Relaxed structures: Co6PtNi

In Co6PtNi, every Pt atom was replaced by Ag or Ir. Each began in the structure of Co6PtNi, and the atoms and the lattice relaxed within its symmetry.

Co6PtNi (P-6m2), spin-polarized, relaxed in r2SCAN (VASP):
{"group": "P-6m2", "cell": {"a": 5.086, "c": 4.057}, "sites": [["Co", "3j", 0.1573, 0.3145, 0], ["Co", "3k", 0.3304, 0.1652, 0.5], ["Ni", "1e", "2/3", "1/3", 0], ["Pt", "1d", "1/3", "2/3", 0.5]]}
